Relaxed structures: Bi2Se3

Biaxial strain was applied to Bi2Se3 in the (001) plane. Positive strain is tensile. The atoms and the rest of the lattice relaxed, so that the only stress is the imposed one.

Bi2Se3 (Pnma), -1.5% biaxial strain in the (001) plane, relaxed in r2SCAN (VASP):
{"group": "Pnma", "cell": {"a": 12.171, "b": 4.074, "c": 11.744}, "sites": [["Bi", "4c", 0.0212, 0.25, 0.1709], ["Bi", "4c", 0.1513, 0.75, 0.4616], ["Se", "4c", 0.0523, 0.25, 0.6329], ["Se", "4c", 0.1263, 0.75, 0.0506], ["Se", "4c", 0.2141, 0.25, 0.3043]]}

Bi2Se3 (Pnma), -1.5% biaxial strain in the (001) plane, relaxed in PBEsol (VASP):
{"group": "Pnma", "cell": {"a": 11.543, "b": 4.045, "c": 11.544}, "sites": [["Bi", "4c", 0.0052, 0.25, 0.1724], ["Bi", "4c", 0.1621, 0.75, 0.4629], ["Se", "4c", 0.0558, 0.25, 0.6333], ["Se", "4c", 0.1273, 0.75, 0.0539], ["Se", "4c", 0.221, 0.25, 0.3001]]}

Bi2Se3 (Pnma), -0.75% biaxial strain in the (001) plane, relaxed in r2SCAN (VASP):
{"group": "Pnma", "cell": {"a": 12.264, "b": 4.105, "c": 11.685}, "sites": [["Bi", "4c", 0.0217, 0.25, 0.1704], ["Bi", "4c", 0.1503, 0.75, 0.4618], ["Se", "4c", 0.0517, 0.25, 0.6332], ["Se", "4c", 0.1259, 0.75, 0.0507], ["Se", "4c", 0.213, 0.25, 0.3049]]}

Bi2Se3 (Pnma), -0.75% biaxial strain in the (001) plane, relaxed in PBEsol (VASP):
{"group": "Pnma", "cell": {"a": 11.631, "b": 4.075, "c": 11.475}, "sites": [["Bi", "4c", 0.0065, 0.25, 0.1724], ["Bi", "4c", 0.1613, 0.75, 0.4631], ["Se", "4c", 0.055, 0.25, 0.6334], ["Se", "4c", 0.1271, 0.75, 0.054], ["Se", "4c", 0.2203, 0.25, 0.3005]]}

Bi2Se3 (Pnma), +0.75% biaxial strain in the (001) plane, relaxed in r2SCAN (VASP):
{"group": "Pnma", "cell": {"a": 12.449, "b": 4.167, "c": 11.567}, "sites": [["Bi", "4c", 0.0227, 0.25, 0.1696], ["Bi", "4c", 0.1482, 0.75, 0.462], ["Se", "4c", 0.0507, 0.25, 0.6339], ["Se", "4c", 0.1249, 0.75, 0.0507], ["Se", "4c", 0.2107, 0.25, 0.3061]]}

Bi2Se3 (Pnma), +0.75% biaxial strain in the (001) plane, relaxed in PBEsol (VASP):
{"group": "Pnma", "cell": {"a": 11.807, "b": 4.137, "c": 11.343}, "sites": [["Bi", "4c", 0.0091, 0.25, 0.1722], ["Bi", "4c", 0.1596, 0.75, 0.4636], ["Se", "4c", 0.0536, 0.25, 0.6336], ["Se", "4c", 0.1267, 0.75, 0.0541], ["Se", "4c", 0.2186, 0.25, 0.3015]]}

Bi2Se3 (Pnma), +1.5% biaxial strain in the (001) plane, relaxed in r2SCAN (VASP):
{"group": "Pnma", "cell": {"a": 12.542, "b": 4.198, "c": 11.51}, "sites": [["Bi", "4c", 0.0231, 0.25, 0.1692], ["Bi", "4c", 0.1471, 0.75, 0.4621], ["Se", "4c", 0.0502, 0.25, 0.6343], ["Se", "4c", 0.1243, 0.75, 0.0508], ["Se", "4c", 0.2096, 0.25, 0.3067]]}

Bi2Se3 (Pnma), +1.5% biaxial strain in the (001) plane, relaxed in PBEsol (VASP):
{"group": "Pnma", "cell": {"a": 11.894, "b": 4.168, "c": 11.282}, "sites": [["Bi", "4c", 0.0103, 0.25, 0.1719], ["Bi", "4c", 0.1586, 0.75, 0.4638], ["Se", "4c", 0.053, 0.25, 0.6338], ["Se", "4c", 0.1264, 0.75, 0.0542], ["Se", "4c", 0.2177, 0.25, 0.3021]]}

Bi2Se3 (Pnma), +1.5% biaxial strain in the (001) plane, other dimensions held, relaxed in r2SCAN (VASP):
{"group": "Pnma", "cell": {"a": 12.542, "b": 4.198, "c": 11.628}, "sites": [["Bi", "4c", 0.0242, 0.25, 0.1695], ["Bi", "4c", 0.1461, 0.75, 0.462], ["Se", "4c", 0.0508, 0.25, 0.6335], ["Se", "4c", 0.1239, 0.75, 0.0513], ["Se", "4c", 0.2088, 0.25, 0.3076]]}

Bi2Se3 (Pnma), +1.5% biaxial strain in the (001) plane, other dimensions held, relaxed in PBEsol (VASP):
{"group": "Pnma", "cell": {"a": 11.894, "b": 4.168, "c": 11.407}, "sites": [["Bi", "4c", 0.0119, 0.25, 0.172], ["Bi", "4c", 0.1571, 0.75, 0.4638], ["Se", "4c", 0.0535, 0.25, 0.6337], ["Se", "4c", 0.1259, 0.75, 0.0539], ["Se", "4c", 0.2171, 0.25, 0.3036]]}
